Relaxed structures: InGaTe2

In InGaTe2, one In atom in 8 was replaced by Cd, Hg or Pb. All runs used one cell of 32 atoms, in which the atoms and the lattice relaxed.

InGaTe2 (P-6m2), relaxed in PBE+D3(BJ) (GPAW):
{"group": "P-6m2", "cell": {"a": 4.193, "c": 16.84}, "sites": [["Ga", "2g", 0, 0, 0.0727], ["In", "2i", "2/3", "1/3", 0.4178], ["Te", "2h", "1/3", "2/3", 0.331], ["Te", "2i", "2/3", "1/3", 0.1452]]}

Cd substituting for In in InGaTe2 (P-6m2), 1 in 8, spin-polarized, relaxed in PBE+D3(BJ) (GPAW):
{"group": "P3m1", "cell": {"a": 8.396, "c": 16.572}, "sites": [["Cd", "1a", 0, 0, 0.4149], ["Ga", "1c", "2/3", "1/3", 0.0756], ["Ga", "1c", "2/3", "1/3", 0.9267], ["Ga", "3d", 0.1671, 0.3343, 0.9267], ["Ga", "3d", 0.1672, 0.3344, 0.0753], ["In", "1a", 0, 0, 0.5781], ["In", "3d", 0.5027, 0.0054, 0.5827], ["In", "3d", 0.504, 0.008, 0.4148], ["Te", "1a", 0, 0, 0.1473], ["Te", "1a", 0, 0, 0.8544], ["Te", "1b", "1/3", "2/3", 0.3333], ["Te", "1b", "1/3", "2/3", 0.6671], ["Te", "3d", 0.3311, 0.1655, 0.6716], ["Te", "3d", 0.3319, 0.166, 0.3279], ["Te", "3d", 0.5, 0, 0.1485], ["Te", "3d", 0.5001, 0.0002, 0.8533]]}

Hg substituting for In in InGaTe2 (P-6m2), 1 in 8, spin-polarized, relaxed in PBE+D3(BJ) (GPAW):
{"group": "P3m1", "cell": {"a": 8.396, "c": 16.567}, "sites": [["Ga", "1c", "2/3", "1/3", 0.0757], ["Ga", "1c", "2/3", "1/3", 0.9269], ["Ga", "3d", 0.1671, 0.3341, 0.9271], ["Ga", "3d", 0.1673, 0.3346, 0.0757], ["Hg", "1a", 0, 0, 0.4237], ["In", "1a", 0, 0, 0.5847], ["In", "3d", 0.5023, 0.0045, 0.5802], ["In", "3d", 0.5049, 0.0099, 0.4122], ["Te", "1a", 0, 0, 0.1476], ["Te", "1a", 0, 0, 0.8545], ["Te", "1b", "1/3", "2/3", 0.3324], ["Te", "1b", "1/3", "2/3", 0.6655], ["Te", "3d", 0.0001, 0.5001, 0.8536], ["Te", "3d", 0.3275, 0.1637, 0.3269], ["Te", "3d", 0.3361, 0.168, 0.6715], ["Te", "3d", 0.5002, 0.0004, 0.149]]}

Pb substituting for In in InGaTe2 (P-6m2), 1 in 8, spin-polarized, relaxed in PBE+D3(BJ) (GPAW):
{"group": "P3m1", "cell": {"a": 8.408, "c": 16.884}, "sites": [["Ga", "1c", "2/3", "1/3", 0.0724], ["Ga", "1c", "2/3", "1/3", 0.9268], ["Ga", "3d", 0.1666, 0.3331, 0.0724], ["Ga", "3d", 0.1668, 0.3335, 0.9272], ["In", "1a", 0, 0, 0.5951], ["In", "3d", 0.502, 0.0041, 0.4171], ["In", "3d", 0.5021, 0.0041, 0.582], ["Pb", "1a", 0, 0, 0.4162], ["Te", "1a", 0, 0, 0.1447], ["Te", "1a", 0, 0, 0.8556], ["Te", "1b", "1/3", "2/3", 0.3334], ["Te", "1b", "1/3", "2/3", 0.6653], ["Te", "3d", 0.0003, 0.5002, 0.1444], ["Te", "3d", 0.0004, 0.5002, 0.855], ["Te", "3d", 0.3441, 0.172, 0.6738], ["Te", "3d", 0.3461, 0.173, 0.3249]]}
